Relaxed structures: CoGa3

A uniaxial stress strained CoGa3 along [100]. Positive strain is tensile. The atoms and the rest of the lattice relaxed, so that the only stress is the imposed one.

CoGa3 (P42/mnm), -2% uniaxial strain along [100], relaxed in PBE (GPAW):
{"group": "Pnnm", "cell": {"a": 6.148, "b": 6.297, "c": 6.539}, "sites": [["Co", "4g", 0.1537, 0.8442, 0], ["Ga", "2c", 0, 0.5, 0], ["Ga", "2d", 0, 0.5, 0.5], ["Ga", "8h", 0.1529, 0.1539, 0.243]]}

CoGa3 (P42/mnm), -1% uniaxial strain along [100], relaxed in PBE (GPAW):
{"group": "Pnnm", "cell": {"a": 6.211, "b": 6.285, "c": 6.512}, "sites": [["Co", "4g", 0.1543, 0.8447, 0], ["Ga", "2c", 0, 0.5, 0], ["Ga", "2d", 0, 0.5, 0.5], ["Ga", "8h", 0.1528, 0.1532, 0.2432]]}

CoGa3 (P42/mnm), +1% uniaxial strain along [100], relaxed in PBE (GPAW):
{"group": "Pnnm", "cell": {"a": 6.264, "b": 6.337, "c": 6.462}, "sites": [["Co", "4g", 0.1546, 0.8445, 0], ["Ga", "2c", 0, 0.5, 0], ["Ga", "2d", 0, 0.5, 0.5], ["Ga", "8h", 0.1519, 0.1524, 0.2436]]}

CoGa3 (P42/mnm), +2% uniaxial strain along [100], relaxed in PBE (GPAW):
{"group": "Pnnm", "cell": {"a": 6.254, "b": 6.399, "c": 6.439}, "sites": [["Co", "4g", 0.1544, 0.8439, 0], ["Ga", "2c", 0, 0.5, 0], ["Ga", "2d", 0, 0.5, 0.5], ["Ga", "8h", 0.1513, 0.1522, 0.2439]]}

CoGa3 (P42/mnm), +2% uniaxial strain along [100], other dimensions held, relaxed in PBE (GPAW):
{"group": "Pnnm", "cell": {"a": 6.274, "b": 6.399, "c": 6.487}, "sites": [["Co", "4g", 0.1548, 0.8436, 0], ["Ga", "2c", 0, 0.5, 0], ["Ga", "2d", 0, 0.5, 0.5], ["Ga", "8h", 0.1516, 0.1525, 0.2431]]}
